Ba2HfMoO6 (Fm-3m)

The starting structure is a calculated one from the Alexandria database (agm002365568).

How was it computed?
We optimised the atoms and lattice with plane-wave r2SCAN in VASP, keeping the symmetry. For comparison we relaxed it with PBEsol (VASP), the machine-learned potential SevenNet-0 and rMS-RPBEl (VASP).

Computing times, on virtual CPUs of a shared AMD EPYC server
Method | k-points | One run
r2SCAN (VASP) | 8×8×8 | not given
r2SCAN (GPAW) | 8×8×8 | 2.6 min on 8 CPUs
PBEsol (VASP) | 8×8×8 | not given
r2SCAN+rVV10 (VASP) | 8×8×8 | not given
rMS-RPBEl (VASP) | 8×8×8 | not given
HSE06 (VASP) | 4×4×4 | not given
MN12-SX (VASP) | 4×4×4 | not given
SevenNet-0 | n/a | under 1 s on 1 CPU
PBEsol+DMFT (w2dynamics) | 12×12×12 | not given
One run is the wall time to compute the 10-atom cell from scratch, at fixed geometry with those k-points, plus any analysis of its bands, orbitals and charges, which differs between methods. DMFT's k-points and times are for primitive cells, which can have fewer atoms, and one run covers its bands and all the iterations of its loop.

rMS-RPBEl is a regularised meta-GGA “made simple”, meant for molecules on metals. The density of states is a broadened average over interpolated bands, and can be 20% or more from the value at the Fermi level itself. A review of the runs doubts the formation energy and density of states from r2SCAN (VASP), r2SCAN+rVV10 (VASP) and rMS-RPBEl (VASP), as a missing or small moment may come from starting with too little spin, or none.

Where are the atoms?
The crystal is cubic (Fm-3m). Its primitive cell in POSCAR format:
Ba2HfMoO6
1.0
-2.9008 2.9008 4.1024
2.9008 -2.9008 4.1024
2.9008 2.9008 -4.1024
O Mo Ba Hf
6 1 2 1
Direct
0.2537 0.2537 0
0.7463 0.7463 0
0.2537 0.2537 0.5074
0.7463 0.7463 0.4926
0.2537 0.7463 0
0.7463 0.2537 0
0.5 0.5 0
0.75 0.25 0.5
0.25 0.75 0.5
0 0 0

What does the calculation predict?
Property | Method and value
Formation energy (eV/atom) | r2SCAN gives −3.153, PBEsol gives −2.995, rMS-RPBEl gives −2.677
Volume per atom (Å³) | r2SCAN gives 13.81, PBEsol gives 13.55, SevenNet-0 gives 14.60, rMS-RPBEl gives 14.04
Bulk modulus (GPa) | PBEsol gives 184
Density of states at E_F (states/eV per atom) | r2SCAN gives 0.47, PBEsol gives 0.42, rMS-RPBEl gives 0.47
Shear modulus (GPa) | PBEsol gives 100
Debye temperature from elasticity (K) | PBEsol gives 494

It has no band gap in r2SCAN, and the states at the Fermi level are mainly Mo d. Dynamical mean-field theory (PBEsol+DMFT in w2dynamics; U = 3.7 eV and J = 0.53 eV on Mo d; a static U of 8 eV on O p) describes the paramagnet at 600 K. Such results depend on U and J, and some true Mott insulators stay metals. The paramagnet is a bad metal, in which d electrons of Mo scatter too strongly to form quasiparticles, so it has no mass enhancement. It has unscreened d moments of up to 1.6 μB.

What is known of its stability?
At 0 K, SevenNet-0 finds it unstable against strain.